Relaxed structures: Cu2Ti3O8

In Cu2Ti3O8, one Ti atom in 6 (site 1 of 2) was replaced by Zr, Nb or Sb. All runs used one cell of 26 atoms, in which the atoms and the lattice relaxed.

Cu2Ti3O8 (C2/m), spin-polarized, not the ground state, relaxed in r2SCAN+D3(BJ)-ATM:
{"group": "C2/m", "cell": {"a": 9.598, "b": 5.786, "c": 5.102, "beta": 99.49}, "sites": [["Cu", "4i", 0.2207, 0.5, 0.0518], ["O", "4i", 0.0997, 0, 0.3536], ["O", "4i", 0.1056, 0.5, 0.3801], ["O", "8j", 0.122, 0.2323, 0.8617], ["Ti", "2a", 0, 0, 0], ["Ti", "4h", 0, 0.2629, 0.5]]}

Zr substituting for Ti (site 1 of 2) in Cu2Ti3O8 (C2/m), 1 in 6, spin-polarized, not the ground state, relaxed in r2SCAN:
{"group": "C2/m", "cell": {"a": 12.818, "b": 5.801, "c": 9.928, "beta": 126.78}, "sites": [["Cu", "4i", 0.011, 0.5, 0.7818], ["Cu", "4i", 0.0357, 0, 0.3167], ["O", "4i", 0.1754, 0.5, 0.5769], ["O", "4i", 0.1874, 0, 0.584], ["O", "4i", 0.1923, 0, 0.0965], ["O", "4i", 0.2004, 0.5, 0.102], ["O", "8j", 0.0617, 0.2675, 0.6814], ["O", "8j", 0.0748, 0.2366, 0.2013], ["Ti", "2d", 0, 0.5, 0.5], ["Ti", "8j", 0.2427, 0.236, 0.7426], ["Zr", "2a", 0, 0, 0]]}

Zr substituting for Ti (site 1 of 2) in Cu2Ti3O8 (C2/m), 1 in 6, spin-polarized, not the ground state, relaxed in PBEsol:
{"group": "C2/m", "cell": {"a": 12.803, "b": 5.785, "c": 9.822, "beta": 126.71}, "sites": [["Cu", "4i", 0.0104, 0.5, 0.7813], ["Cu", "4i", 0.0362, 0, 0.3169], ["O", "4i", 0.175, 0.5, 0.5763], ["O", "4i", 0.1858, 0, 0.5825], ["O", "4i", 0.1914, 0, 0.0946], ["O", "4i", 0.1986, 0.5, 0.0993], ["O", "8j", 0.0624, 0.2664, 0.6831], ["O", "8j", 0.076, 0.2378, 0.2024], ["Ti", "2d", 0, 0.5, 0.5], ["Ti", "8j", 0.2426, 0.2362, 0.7433], ["Zr", "2a", 0, 0, 0]]}

Zr substituting for Ti (site 1 of 2) in Cu2Ti3O8 (C2/m), 1 in 6, spin-polarized, not the ground state, relaxed in r2SCAN+D3(BJ)-ATM:
{"group": "C2/m", "cell": {"a": 12.821, "b": 5.793, "c": 9.815, "beta": 126.89}, "sites": [["Cu", "4i", 0.0135, 0.5, 0.7865], ["Cu", "4i", 0.0354, 0, 0.3171], ["O", "4i", 0.175, 0.5, 0.576], ["O", "4i", 0.1865, 0, 0.5835], ["O", "4i", 0.1913, 0, 0.0933], ["O", "4i", 0.1971, 0.5, 0.0972], ["O", "8j", 0.0632, 0.2671, 0.6837], ["O", "8j", 0.0761, 0.2371, 0.2027], ["Ti", "2d", 0, 0.5, 0.5], ["Ti", "8j", 0.2431, 0.2362, 0.7439], ["Zr", "2a", 0, 0, 0]]}

Nb substituting for Ti (site 1 of 2) in Cu2Ti3O8 (C2/m), 1 in 6, spin-polarized, not the ground state, relaxed in r2SCAN:
{"group": "C2/m", "cell": {"a": 12.87, "b": 5.864, "c": 9.674, "beta": 128.05}, "sites": [["Cu", "4i", 0.0268, 0.5, 0.8081], ["Cu", "4i", 0.0319, 0, 0.3176], ["Nb", "2a", 0, 0, 0], ["O", "4i", 0.1781, 0.5, 0.5806], ["O", "4i", 0.1802, 0, 0.0772], ["O", "4i", 0.1878, 0, 0.5852], ["O", "4i", 0.1928, 0.5, 0.0874], ["O", "8j", 0.0682, 0.2704, 0.6895], ["O", "8j", 0.0716, 0.2344, 0.1907], ["Ti", "2d", 0, 0.5, 0.5], ["Ti", "8j", 0.2444, 0.2351, 0.7474]]}

Nb substituting for Ti (site 1 of 2) in Cu2Ti3O8 (C2/m), 1 in 6, spin-polarized, not the ground state, relaxed in PBEsol:
{"group": "C2/m", "cell": {"a": 12.841, "b": 5.846, "c": 9.57, "beta": 128.0}, "sites": [["Cu", "4i", 0.0277, 0.5, 0.809], ["Cu", "4i", 0.0315, 0, 0.3164], ["Nb", "2a", 0, 0, 0], ["O", "4i", 0.1778, 0.5, 0.5796], ["O", "4i", 0.1799, 0, 0.076], ["O", "4i", 0.186, 0, 0.5828], ["O", "4i", 0.1904, 0.5, 0.085], ["O", "8j", 0.0689, 0.2688, 0.6909], ["O", "8j", 0.0724, 0.2354, 0.1927], ["Ti", "2d", 0, 0.5, 0.5], ["Ti", "8j", 0.2446, 0.2354, 0.7474]]}

Nb substituting for Ti (site 1 of 2) in Cu2Ti3O8 (C2/m), 1 in 6, spin-polarized, not the ground state, relaxed in r2SCAN+D3(BJ)-ATM:
{"group": "C2/m", "cell": {"a": 12.845, "b": 5.853, "c": 9.615, "beta": 128.0}, "sites": [["Cu", "4i", 0.0271, 0.5, 0.8088], ["Cu", "4i", 0.0317, 0, 0.3176], ["Nb", "2a", 0, 0, 0], ["O", "4i", 0.178, 0.5, 0.5796], ["O", "4i", 0.1801, 0, 0.0762], ["O", "4i", 0.1877, 0, 0.5844], ["O", "4i", 0.1922, 0.5, 0.0863], ["O", "8j", 0.0686, 0.27, 0.6902], ["O", "8j", 0.0721, 0.2348, 0.1915], ["Ti", "2d", 0, 0.5, 0.5], ["Ti", "8j", 0.2445, 0.2353, 0.7474]]}

Sb substituting for Ti (site 1 of 2) in Cu2Ti3O8 (C2/m), 1 in 6, spin-polarized, not the ground state, relaxed in r2SCAN:
{"group": "C2/m", "cell": {"a": 12.919, "b": 5.848, "c": 9.764, "beta": 128.01}, "sites": [["Cu", "4i", 0.0301, 0.5, 0.8125], ["Cu", "4i", 0.0327, 0, 0.32], ["O", "4i", 0.1769, 0.5, 0.5795], ["O", "4i", 0.1806, 0, 0.0796], ["O", "4i", 0.1919, 0, 0.5868], ["O", "4i", 0.1939, 0.5, 0.0903], ["O", "8j", 0.0686, 0.2693, 0.6879], ["O", "8j", 0.0694, 0.23, 0.1906], ["Sb", "2a", 0, 0, 0], ["Ti", "2d", 0, 0.5, 0.5], ["Ti", "8j", 0.2421, 0.235, 0.7453]]}

Sb substituting for Ti (site 1 of 2) in Cu2Ti3O8 (C2/m), 1 in 6, spin-polarized, not the ground state, relaxed in PBEsol:
{"group": "C2/m", "cell": {"a": 12.914, "b": 5.825, "c": 9.682, "beta": 127.91}, "sites": [["Cu", "4i", 0.0308, 0.5, 0.8129], ["Cu", "4i", 0.0326, 0, 0.3205], ["O", "4i", 0.1761, 0.5, 0.5785], ["O", "4i", 0.1812, 0, 0.0792], ["O", "4i", 0.1906, 0, 0.5848], ["O", "4i", 0.1919, 0.5, 0.0883], ["O", "8j", 0.069, 0.2679, 0.689], ["O", "8j", 0.0709, 0.2316, 0.194], ["Sb", "2a", 0, 0, 0], ["Ti", "2d", 0, 0.5, 0.5], ["Ti", "8j", 0.2417, 0.2352, 0.745]]}

Sb substituting for Ti (site 1 of 2) in Cu2Ti3O8 (C2/m), 1 in 6, spin-polarized, not the ground state, relaxed in r2SCAN+D3(BJ)-ATM:
{"group": "C2/m", "cell": {"a": 12.892, "b": 5.837, "c": 9.703, "beta": 127.97}, "sites": [["Cu", "4i", 0.0305, 0.5, 0.8133], ["Cu", "4i", 0.0324, 0, 0.3203], ["O", "4i", 0.1768, 0.5, 0.5785], ["O", "4i", 0.1804, 0, 0.0784], ["O", "4i", 0.1919, 0, 0.586], ["O", "4i", 0.1934, 0.5, 0.0891], ["O", "8j", 0.069, 0.269, 0.6885], ["O", "8j", 0.0698, 0.2305, 0.1913], ["Sb", "2a", 0, 0, 0], ["Ti", "2d", 0, 0.5, 0.5], ["Ti", "8j", 0.2424, 0.2352, 0.7454]]}
